ScGa4AlAs6 (P3m1)

This crystal was built from InGa4AlP6 (P3m1; itself made from GaP by substitution) by replacing In by Sc, then replacing P by As.

The geometry is from r2SCAN (our DFT code, 500 eV cutoff) under symmetry constraints. Single-point runs followed with the hybrid HSE06 (our DFT code). Values from PBEsol (our DFT code) follow a separate relaxation.

Computing times, on virtual CPUs of a shared AMD EPYC server
Method | k-points | One run
r2SCAN (our DFT code) | 8×8×1 | 52 s on 1 CPU
PBEsol (our DFT code) | 8×8×1 | 29 s on 1 CPU
r2SCAN+rVV10+SOC (our DFT code) | 8×8×1 | 68 s on 2 CPUs
OFR2 (VASP) | 8×8×1 | not given
DD-RSH-CAM (VASP) | 4×4×1 | not given
HSE06 (our DFT code) | 4×4×1 | 70 s on 1 CPU
One run is the wall time to compute the 12-atom cell from scratch, at fixed geometry with those k-points, plus any analysis of its bands, orbitals and charges, which differs between methods. One run of DD-RSH-CAM (VASP) leaves out the run for its permittivity.

The crystal is trigonal, P3m1 (No. 156), with a = 4.036 Å, c = 20.125 Å. Its sites are Al 1c (2/3, 1/3, 0.8246); As 1a (0, 0, 0.1345), 1b (1/3, 2/3, 0.2984), 1c (2/3, 1/3, 0.4603), 1a (0, 0, 0.6224), 1b (1/3, 2/3, 0.7848), 1c (2/3, 1/3, 0.9464); Ga 1b (1/3, 2/3, 0.1764), 1c (2/3, 1/3, 0.3381), 1a (0, 0, 0.5003), 1b (1/3, 2/3, 0.6625); Sc 1a (0, 0, 0.0013). Sc has 4 As at 2.58 to 2.68 Å; Al has 4 As at 2.45 to 2.46 Å; Ga has 4 As at 2.46 to 2.48 Å.

Property | r2SCAN | HSE06 | PBEsol
Band gap (eV) | 1.09 | 1.45 | 0.73
Formation energy (eV/atom) | −0.570 | n/a | −0.397
Volume per atom (Å³) | 23.66 | n/a | 23.48
Harmonic-mean hole mass (m_e) | 0.24 | n/a | 0.21
Highest TO phonon at Γ (cm⁻¹) | 369 | n/a | 362

In r2SCAN the gap is indirect; the valence edge is mainly As p. The tight-binding model GFN1-xTB has no result, as it relaxes the crystal to another structure.

At 0 K, r2SCAN finds a vibration that is very soft or unstable.